Relaxed structures: LaOCl

In LaOCl, every La atom was replaced by Y or Lu. Each began in the structure of LaOCl, and the atoms and the lattice relaxed within its symmetry.

LaOCl (P4/nmm), relaxed in LDA (VASP):
{"group": "P4/nmm", "origin": 2, "cell": {"a": 4.034, "c": 6.763}, "sites": [["Cl", "2c", 0.25, 0.25, 0.3698], ["La", "2c", 0.25, 0.25, 0.8216], ["O", "2a", 0.25, 0.75, 0]]}

LaOCl (P4/nmm), relaxed in SCAN (VASP):
{"group": "P4/nmm", "origin": 2, "cell": {"a": 4.106, "c": 6.926}, "sites": [["Cl", "2c", 0.25, 0.25, 0.3684], ["La", "2c", 0.25, 0.25, 0.8257], ["O", "2a", 0.25, 0.75, 0]]}

LaOCl (P4/nmm), relaxed in PBE (CP2K):
{"group": "P4/nmm", "origin": 2, "cell": {"a": 4.154, "c": 6.978}, "sites": [["Cl", "2c", 0.25, 0.25, 0.3705], ["La", "2c", 0.25, 0.25, 0.8259], ["O", "2a", 0.25, 0.75, 0]]}

YOCl (P4/nmm), relaxed in LDA (VASP):
{"group": "P4/nmm", "origin": 2, "cell": {"a": 3.828, "c": 6.485}, "sites": [["Cl", "2c", 0.25, 0.25, 0.3739], ["O", "2a", 0.25, 0.75, 0], ["Y", "2c", 0.25, 0.25, 0.8291]]}

YOCl (P4/nmm), relaxed in SCAN (VASP):
{"group": "P4/nmm", "origin": 2, "cell": {"a": 3.891, "c": 6.638}, "sites": [["Cl", "2c", 0.25, 0.25, 0.3719], ["O", "2a", 0.25, 0.75, 0], ["Y", "2c", 0.25, 0.25, 0.8324]]}

LuOCl (P4/nmm), relaxed in LDA (VASP):
{"group": "P4/nmm", "origin": 2, "cell": {"a": 3.764, "c": 6.394}, "sites": [["Cl", "2c", 0.25, 0.25, 0.3749], ["Lu", "2c", 0.25, 0.25, 0.8293], ["O", "2a", 0.25, 0.75, 0]]}

LuOCl (P4/nmm), relaxed in SCAN (VASP):
{"group": "P4/nmm", "origin": 2, "cell": {"a": 3.789, "c": 6.671}, "sites": [["Cl", "2c", 0.25, 0.25, 0.3684], ["Lu", "2c", 0.25, 0.25, 0.8339], ["O", "2a", 0.25, 0.75, 0]]}

LuOCl (P4/nmm), relaxed in PBE (CP2K):
{"group": "P4/nmm", "origin": 2, "cell": {"a": 3.825, "c": 6.791}, "sites": [["Cl", "2c", 0.25, 0.25, 0.3673], ["Lu", "2c", 0.25, 0.25, 0.8366], ["O", "2a", 0.25, 0.75, 0]]}

LuOCl (P4/nmm), held on the lattice of LaOCl, relaxed in LDA (VASP):
{"group": "P4/nmm", "origin": 2, "cell": {"a": 4.034, "c": 6.763}, "sites": [["Cl", "2c", 0.25, 0.25, 0.3586], ["Lu", "2c", 0.25, 0.25, 0.8546], ["O", "2a", 0.25, 0.75, 0]]}

LuOCl (P4/nmm), held on the lattice of LaOCl, relaxed in SCAN (VASP):
{"group": "P4/nmm", "origin": 2, "cell": {"a": 4.105, "c": 6.927}, "sites": [["Cl", "2c", 0.25, 0.25, 0.349], ["Lu", "2c", 0.25, 0.25, 0.8625], ["O", "2a", 0.25, 0.75, 0]]}

LuOCl (P4/nmm), held on the lattice of LaOCl, relaxed in PBE (CP2K):
{"group": "P4/nmm", "origin": 2, "cell": {"a": 4.153, "c": 6.981}, "sites": [["Cl", "2c", 0.25, 0.25, 0.3454], ["Lu", "2c", 0.25, 0.25, 0.8665], ["O", "2a", 0.25, 0.75, 0]]}
